Relaxed structures: Hg4ZnSe5

Biaxial strain was applied to Hg4ZnSe5 in the (0001) plane. Positive strain is tensile. Indices refer to the conventional cell of the ordered crystal (R3m). On the cubic axes of the simpler crystal in which Zn and Hg aren't told apart, (0001) is of the type {111}. The atoms and the rest of the lattice relaxed, so that the only stress is the imposed one.

Hg4ZnSe5 (R3m), relaxed in LAK (VASP):
{"group": "R3m", "cell": {"a": 4.376, "c": 54.029}, "sites": [["Hg", "3a", 0, 0, 0.2036], ["Hg", "3a", 0, 0, 0.3993], ["Hg", "3a", 0, 0, 0.8012], ["Hg", "3a", 0, 0, 0.9975], ["Se", "3a", 0, 0, 0.0475], ["Se", "3a", 0, 0, 0.254], ["Se", "3a", 0, 0, 0.4494], ["Se", "3a", 0, 0, 0.646], ["Se", "3a", 0, 0, 0.8514], ["Zn", "3a", 0, 0, 0.6002]]}

Hg4ZnSe5 (R3m), relaxed in BLYP (SIESTA):
{"group": "R3m", "cell": {"a": 4.401, "c": 53.867}, "sites": [["Hg", "3a", 0, 0, 0.2027], ["Hg", "3a", 0, 0, 0.3993], ["Hg", "3a", 0, 0, 0.801], ["Hg", "3a", 0, 0, 0.9976], ["Se", "3a", 0, 0, 0.0481], ["Se", "3a", 0, 0, 0.2534], ["Se", "3a", 0, 0, 0.4498], ["Se", "3a", 0, 0, 0.6466], ["Se", "3a", 0, 0, 0.8514], ["Zn", "3a", 0, 0, 0.6001]]}

Hg4ZnSe5 (R3m), -1% biaxial strain in the (0001) plane, relaxed in PBEsol (VASP):
{"group": "R3m", "cell": {"a": 4.226, "c": 53.005}, "sites": [["Hg", "3a", 0, 0, 0.2038], ["Hg", "3a", 0, 0, 0.3997], ["Hg", "3a", 0, 0, 0.8017], ["Hg", "3a", 0, 0, 0.9978], ["Se", "3a", 0, 0, 0.0474], ["Se", "3a", 0, 0, 0.2537], ["Se", "3a", 0, 0, 0.4493], ["Se", "3a", 0, 0, 0.6457], ["Se", "3a", 0, 0, 0.8513], ["Zn", "3a", 0, 0, 0.5997]]}

Hg4ZnSe5 (R3m), -1% biaxial strain in the (0001) plane, relaxed in BLYP (SIESTA):
{"group": "R3m", "cell": {"a": 4.357, "c": 54.279}, "sites": [["Hg", "3a", 0, 0, 0.2029], ["Hg", "3a", 0, 0, 0.3996], ["Hg", "3a", 0, 0, 0.8013], ["Hg", "3a", 0, 0, 0.9979], ["Se", "3a", 0, 0, 0.0479], ["Se", "3a", 0, 0, 0.2532], ["Se", "3a", 0, 0, 0.4495], ["Se", "3a", 0, 0, 0.6464], ["Se", "3a", 0, 0, 0.8512], ["Zn", "3a", 0, 0, 0.6002]]}

Hg4ZnSe5 (R3m), -0.5% biaxial strain in the (0001) plane, relaxed in PBEsol (VASP):
{"group": "R3m", "cell": {"a": 4.248, "c": 52.774}, "sites": [["Hg", "3a", 0, 0, 0.2036], ["Hg", "3a", 0, 0, 0.3995], ["Hg", "3a", 0, 0, 0.8015], ["Hg", "3a", 0, 0, 0.9976], ["Se", "3a", 0, 0, 0.0476], ["Se", "3a", 0, 0, 0.2538], ["Se", "3a", 0, 0, 0.4495], ["Se", "3a", 0, 0, 0.6459], ["Se", "3a", 0, 0, 0.8514], ["Zn", "3a", 0, 0, 0.5997]]}

Hg4ZnSe5 (R3m), -0.5% biaxial strain in the (0001) plane, relaxed in BLYP (SIESTA):
{"group": "R3m", "cell": {"a": 4.379, "c": 54.071}, "sites": [["Hg", "3a", 0, 0, 0.2028], ["Hg", "3a", 0, 0, 0.3994], ["Hg", "3a", 0, 0, 0.8011], ["Hg", "3a", 0, 0, 0.9977], ["Se", "3a", 0, 0, 0.048], ["Se", "3a", 0, 0, 0.2533], ["Se", "3a", 0, 0, 0.4496], ["Se", "3a", 0, 0, 0.6465], ["Se", "3a", 0, 0, 0.8513], ["Zn", "3a", 0, 0, 0.6001]]}

Hg4ZnSe5 (R3m), +0.5% biaxial strain in the (0001) plane, relaxed in PBEsol (VASP):
{"group": "R3m", "cell": {"a": 4.291, "c": 52.322}, "sites": [["Hg", "3a", 0, 0, 0.0027], ["Hg", "3a", 0, 0, 0.1989], ["Hg", "3a", 0, 0, 0.6008], ["Hg", "3a", 0, 0, 0.7968], ["Se", "3a", 0, 0, 0.1483], ["Se", "3a", 0, 0, 0.3538], ["Se", "3a", 0, 0, 0.5502], ["Se", "3a", 0, 0, 0.746], ["Se", "3a", 0, 0, 0.9521], ["Zn", "3a", 0, 0, 0.4004]]}

Hg4ZnSe5 (R3m), +0.5% biaxial strain in the (0001) plane, relaxed in BLYP (SIESTA):
{"group": "R3m", "cell": {"a": 4.423, "c": 53.67}, "sites": [["Hg", "3a", 0, 0, 0.0026], ["Hg", "3a", 0, 0, 0.1992], ["Hg", "3a", 0, 0, 0.6008], ["Hg", "3a", 0, 0, 0.7974], ["Se", "3a", 0, 0, 0.1485], ["Se", "3a", 0, 0, 0.3532], ["Se", "3a", 0, 0, 0.5501], ["Se", "3a", 0, 0, 0.7465], ["Se", "3a", 0, 0, 0.9518], ["Zn", "3a", 0, 0, 0.3999]]}

Hg4ZnSe5 (R3m), +1% biaxial strain in the (0001) plane, relaxed in PBEsol (VASP):
{"group": "R3m", "cell": {"a": 4.312, "c": 52.1}, "sites": [["Hg", "3a", 0, 0, 0.0028], ["Hg", "3a", 0, 0, 0.1991], ["Hg", "3a", 0, 0, 0.601], ["Hg", "3a", 0, 0, 0.7969], ["Se", "3a", 0, 0, 0.1482], ["Se", "3a", 0, 0, 0.3536], ["Se", "3a", 0, 0, 0.5501], ["Se", "3a", 0, 0, 0.7459], ["Se", "3a", 0, 0, 0.952], ["Zn", "3a", 0, 0, 0.4005]]}

Hg4ZnSe5 (R3m), +1% biaxial strain in the (0001) plane, relaxed in LAK (VASP):
{"group": "R3m", "cell": {"a": 4.419, "c": 53.607}, "sites": [["Hg", "3a", 0, 0, 0.0028], ["Hg", "3a", 0, 0, 0.199], ["Hg", "3a", 0, 0, 0.601], ["Hg", "3a", 0, 0, 0.7968], ["Se", "3a", 0, 0, 0.1483], ["Se", "3a", 0, 0, 0.3538], ["Se", "3a", 0, 0, 0.5503], ["Se", "3a", 0, 0, 0.7459], ["Se", "3a", 0, 0, 0.9522], ["Zn", "3a", 0, 0, 0.4]]}

Hg4ZnSe5 (R3m), +1% biaxial strain in the (0001) plane, relaxed in BLYP (SIESTA):
{"group": "R3m", "cell": {"a": 4.445, "c": 53.466}, "sites": [["Hg", "3a", 0, 0, 0.0027], ["Hg", "3a", 0, 0, 0.1993], ["Hg", "3a", 0, 0, 0.601], ["Hg", "3a", 0, 0, 0.7976], ["Se", "3a", 0, 0, 0.1483], ["Se", "3a", 0, 0, 0.3531], ["Se", "3a", 0, 0, 0.55], ["Se", "3a", 0, 0, 0.7463], ["Se", "3a", 0, 0, 0.9517], ["Zn", "3a", 0, 0, 0.4]]}

Hg4ZnSe5 (R3m), +1% biaxial strain in the (0001) plane, other dimensions held, relaxed in PBEsol (VASP):
{"group": "R3m", "cell": {"a": 4.312, "c": 52.546}, "sites": [["Hg", "3a", 0, 0, 0.0026], ["Hg", "3a", 0, 0, 0.1989], ["Hg", "3a", 0, 0, 0.6008], ["Hg", "3a", 0, 0, 0.7969], ["Se", "3a", 0, 0, 0.1484], ["Se", "3a", 0, 0, 0.3537], ["Se", "3a", 0, 0, 0.5502], ["Se", "3a", 0, 0, 0.7461], ["Se", "3a", 0, 0, 0.9521], ["Zn", "3a", 0, 0, 0.4003]]}

Hg4ZnSe5 (R3m), +1% biaxial strain in the (0001) plane, other dimensions held, relaxed in BLYP (SIESTA):
{"group": "R3m", "cell": {"a": 4.445, "c": 53.866}, "sites": [["Hg", "3a", 0, 0, 0.0025], ["Hg", "3a", 0, 0, 0.1992], ["Hg", "3a", 0, 0, 0.6008], ["Hg", "3a", 0, 0, 0.7975], ["Se", "3a", 0, 0, 0.1485], ["Se", "3a", 0, 0, 0.3532], ["Se", "3a", 0, 0, 0.5501], ["Se", "3a", 0, 0, 0.7465], ["Se", "3a", 0, 0, 0.9517], ["Zn", "3a", 0, 0, 0.3999]]}
